Crystal record: La4Co3NiO10 (P-1)

This crystal was modelled from La2Ni2O5 (C2/c) by replacing 75% of the Ni by Co in an ordered pattern.

The geometry is from HSE06 (420 eV cutoff) under symmetry constraints. Values from r2SCAN follow a separate relaxation.

Computing times, on virtual CPUs of a shared AMD EPYC server
Method | k-points | One run
HSE06 | 6×6×4 | 3.3 min on 16 CPUs
r2SCAN | 6×6×4 | 2.4 min on 4 CPUs
HISS | 3×3×2 | 3.5 min on 2 CPUs
One run is the wall time to compute the 18-atom cell from scratch, at fixed geometry with those k-points, plus any analysis of its bands, orbitals and charges, which differs between methods. Semilocal runs correct the energies, forces and stresses of HISS for a coarse k-mesh, and a single run's time leaves them out.

Bulk La4Co3NiO10 was computed with parallel spins. At its relaxed geometry under PBEsol, the lower of two antiparallel starts ends about 20 meV per magnetic atom higher, and no other order was tried. That test may not hold for HSE06, which finds much larger moments.

Property | HSE06 | r2SCAN
Band gap (eV) | 2.70 | 0.80
Formation energy (eV/atom) | −2.540 | −2.524
Spin moment per atom (μB) | 0.39 | 0.39
Volume per atom (Å³) | 12.91 | 12.79

PBEsol in a DFT program disagrees on the band gap, giving 0.00 eV. PBEsol+DMFT in the program w2dynamics has no result, as its Monte Carlo chains stayed in different states.

At 0 K, the machine-learned potential MACE-MPA-0 finds no imaginary vibration in a supercell of 72 atoms. Its HSE06 energy of mixing from La2Ni2O5 and La2Co2O5 in the C2/c structure is +3 meV/atom.

The crystal is triclinic (P-1). Its primitive cell in fractional coordinates:
a, b, c = 5.569, 5.582, 7.521 Å; α, β, γ = 94.44°, 94.49°, 91.27°
O 0.4411 0.5583 0.75
O 0.5589 0.4417 0.25
O 0.8024 0.2704 0.9571
O 0.1976 0.7296 0.0429
O 0.7289 0.192 0.5458
O 0.2711 0.808 0.4542
O 0.1811 0.2689 0.4639
O 0.8189 0.7311 0.5361
O 0.7322 0.8136 0.0338
O 0.2678 0.1863 0.9662
Co 0 0 0.5
Co 0 0 0
Co 0.5 0.5 0.5
Ni 0.5 0.5 0
La 0.0124 0.4775 0.7501
La 0.9876 0.5225 0.2499
La 0.5192 0.9842 0.7506
La 0.4808 0.0158 0.2494